CsLaAsCl (R3m)

The starting structure is that of RbPrS2 (R-3m), with Pr replaced by La and Rb replaced by Cs and S replaced by equal parts of As and Cl in one ordered arrangement.

Structure relaxed by PBEsol in the program VASP. Also run on that structure: the hybrid PBE0@PBE (GPAW). Relaxed separately: the machine-learned potential PET-OMAD-S.

Computing times, on virtual CPUs of a shared server
Method | k-points | One run
PBEsol (VASP) | 8×8×8 | not given
PBE0@PBE (GPAW) | 4×4×4 | 7.7 min on 2 CPUs
PET-OMAD-S | n/a | under 1 s on 1 CPU
One run is the wall time to compute the 4-atom cell from scratch, at fixed geometry with those k-points, plus any analysis of its bands, orbitals and charges, which differs between methods.

The crystal is trigonal (R3m). Its primitive cell in JSON:
{"lattice_angstrom": [[-4.4424, 0.0, 0.0], [2.2212, 3.8472, 0.0], [2.2212, -1.2824, -8.1208]], "species": ["Cl", "As", "Cs", "La"], "fractional": [[0.4669, 0.2334, 0.7003], [0.5415, 0.7707, 0.3122], [0.006, 0.003, 0.009], [0.9856, 0.4928, 0.4785]]}

Cs has 3 As at 3.56 and 3 Cl at 3.59 Å; La has 3 As at 2.90 and 3 Cl at 3.13 Å.

Property | Method and value
Band gap (eV) | PBEsol gives 1.51, PBE0@PBE gives 3.04
Formation energy (eV/atom) | PBEsol gives −1.487, PET-OMAD-S gives −1.466
Volume per atom (Å³) | PBEsol gives 34.70, PET-OMAD-S gives 34.31
Bulk modulus (GPa) | PET-OMAD-S gives 27
Harmonic-mean electron mass (m_e) | PBEsol gives 0.767

In PBEsol the gap is direct; the valence edge is mainly As p and La d.

At 0 K, PET-OMAD-S finds no imaginary vibration in a supercell of 16 atoms.